Relaxed structures: Fe5Pt3Ni4

Biaxial strain was applied to Fe5Pt3Ni4 in the (001) plane. Positive strain is tensile. Indices refer to the conventional cell of the ordered crystal (Pm). On the cubic axes of the simpler crystal in which Fe and Ni aren't told apart, (001) is of the type {110}. The atoms and the rest of the lattice relaxed, so that the only stress is the imposed one.

Fe5Pt3Ni4 (Pm), -2.4% biaxial strain in the (001) plane, spin-polarized, relaxed in PBEsol:
{"group": "Pm", "cell": {"a": 5.024, "b": 3.542, "c": 8.296, "beta": 107.15}, "sites": [["Fe", "1a", 0.1605, 0, 0.3268], ["Fe", "1a", 0.5002, 0, 0.9983], ["Fe", "1b", 0.0055, 0.5, 0.4998], ["Fe", "1b", 0.3275, 0.5, 0.1671], ["Fe", "1b", 0.5127, 0.5, 0.5107], ["Ni", "1a", 0.834, 0, 0.6647], ["Ni", "1b", 0.1699, 0.5, 0.8364], ["Ni", "1b", 0.665, 0.5, 0.8344], ["Ni", "1b", 0.8279, 0.5, 0.164], ["Pt", "1a", 0.3344, 0, 0.6673], ["Pt", "1a", 0.6649, 0, 0.3333], ["Pt", "1a", 0.9977, 0, 0.9972]]}

Fe5Pt3Ni4 (Pm), -1.2% biaxial strain in the (001) plane, spin-polarized, relaxed in PBEsol:
{"group": "Pm", "cell": {"a": 5.086, "b": 3.586, "c": 8.214, "beta": 107.43}, "sites": [["Fe", "1a", 0.1602, 0, 0.3267], ["Fe", "1a", 0.5002, 0, 0.9984], ["Fe", "1b", 0.0054, 0.5, 0.4994], ["Fe", "1b", 0.3267, 0.5, 0.168], ["Fe", "1b", 0.5141, 0.5, 0.5111], ["Ni", "1a", 0.8343, 0, 0.6648], ["Ni", "1b", 0.1701, 0.5, 0.8363], ["Ni", "1b", 0.6645, 0.5, 0.8346], ["Ni", "1b", 0.8279, 0.5, 0.1641], ["Pt", "1a", 0.3343, 0, 0.6666], ["Pt", "1a", 0.6648, 0, 0.3332], ["Pt", "1a", 0.9975, 0, 0.9968]]}

Fe5Pt3Ni4 (Pm), +1.2% biaxial strain in the (001) plane, spin-polarized, relaxed in PBEsol:
{"group": "Pm", "cell": {"a": 5.209, "b": 3.673, "c": 8.084, "beta": 107.97}, "sites": [["Fe", "1a", 0.1595, 0, 0.3267], ["Fe", "1a", 0.5005, 0, 0.9983], ["Fe", "1b", 0.0043, 0.5, 0.4991], ["Fe", "1b", 0.3248, 0.5, 0.1698], ["Fe", "1b", 0.5166, 0.5, 0.5115], ["Ni", "1a", 0.8351, 0, 0.6648], ["Ni", "1b", 0.1713, 0.5, 0.8364], ["Ni", "1b", 0.6635, 0.5, 0.835], ["Ni", "1b", 0.8282, 0.5, 0.1645], ["Pt", "1a", 0.3344, 0, 0.6649], ["Pt", "1a", 0.6646, 0, 0.3326], ["Pt", "1a", 0.9972, 0, 0.9963]]}

Fe5Pt3Ni4 (Pm), +2.4% biaxial strain in the (001) plane, spin-polarized, relaxed in PBEsol:
{"group": "Pm", "cell": {"a": 5.271, "b": 3.717, "c": 8.031, "beta": 108.23}, "sites": [["Fe", "1a", 0.159, 0, 0.3268], ["Fe", "1a", 0.5008, 0, 0.9981], ["Fe", "1b", 0.0034, 0.5, 0.4992], ["Fe", "1b", 0.3237, 0.5, 0.1708], ["Fe", "1b", 0.5176, 0.5, 0.5112], ["Ni", "1a", 0.8357, 0, 0.6649], ["Ni", "1b", 0.1722, 0.5, 0.8366], ["Ni", "1b", 0.663, 0.5, 0.8351], ["Ni", "1b", 0.8286, 0.5, 0.1648], ["Pt", "1a", 0.3344, 0, 0.664], ["Pt", "1a", 0.6645, 0, 0.3322], ["Pt", "1a", 0.9971, 0, 0.9962]]}

Fe5Pt3Ni4 (Pm), +2.4% biaxial strain in the (001) plane, other dimensions held, spin-polarized, relaxed in PBEsol:
{"group": "Pm", "cell": {"a": 5.271, "b": 3.717, "c": 8.162, "beta": 108.1}, "sites": [["Fe", "1a", 0.1588, 0, 0.3263], ["Fe", "1a", 0.5011, 0, 0.998], ["Fe", "1b", 0.0039, 0.5, 0.4993], ["Fe", "1b", 0.3243, 0.5, 0.17], ["Fe", "1b", 0.5172, 0.5, 0.512], ["Ni", "1a", 0.8352, 0, 0.6647], ["Ni", "1b", 0.1723, 0.5, 0.8369], ["Ni", "1b", 0.6633, 0.5, 0.8352], ["Ni", "1b", 0.8282, 0.5, 0.1645], ["Pt", "1a", 0.3342, 0, 0.6645], ["Pt", "1a", 0.6643, 0, 0.3326], ["Pt", "1a", 0.9973, 0, 0.9962]]}
